Monoclinic In8P3As2Sb3 from first principles

The starting structure is that of In4P3As (Amm2), with half of the P replaced by Sb in one ordered arrangement.

We optimised the atoms and lattice with plane-wave PBEsol in VASP, keeping the symmetry. For comparison we relaxed it with the machine-learned potential SevenNet-0.

Computing times, on virtual CPUs of a shared Intel Xeon server
Method | k-points | One run
PBEsol (VASP) | 3×3×3 | 3.5 min on 2 CPUs
TPSS (VASP) | 3×3×3 | 7.2 min on 2 CPUs
SevenNet-0 | n/a | under 1 s on 1 CPU
One run is the wall time to compute the 16-atom cell from scratch, at fixed geometry with those k-points, plus any analysis of its bands, orbitals and charges, which differs between methods.

The formation energy's elemental references include orthorhombic P.

The crystal is monoclinic, Pm (No. 6), with a = 7.559 Å, b = 8.718 Å, c = 7.569 Å, β = 109.3°. Its sites are P 1a (0.873, 0, 0.623), 1b (0.375, 1/2, 0.127), 1b (0.875, 1/2, 0.625); As 2c (0.374, 0.255, 0.624); In 1a (0.988, 0, 0.978), 2c (0.001, 0.251, 0.518), 2c (0.489, 0.268, 0.992), 1a (0.510, 0, 0.520), 1b (0.018, 1/2, 0.984), 1b (0.505, 1/2, 0.494); Sb 1a (0.376, 0, 0.126), 2c (0.875, 0.256, 0.127).

At 0 K, SevenNet-0 finds no imaginary vibration at the zone centre.

Method | Formation energy (eV/atom) | Volume per atom (Å³) | Bulk modulus (GPa)
PBEsol | −0.114 | 29.42 | n/a
SevenNet-0 | −0.151 | 30.85 | 41

It has no band gap in PBEsol.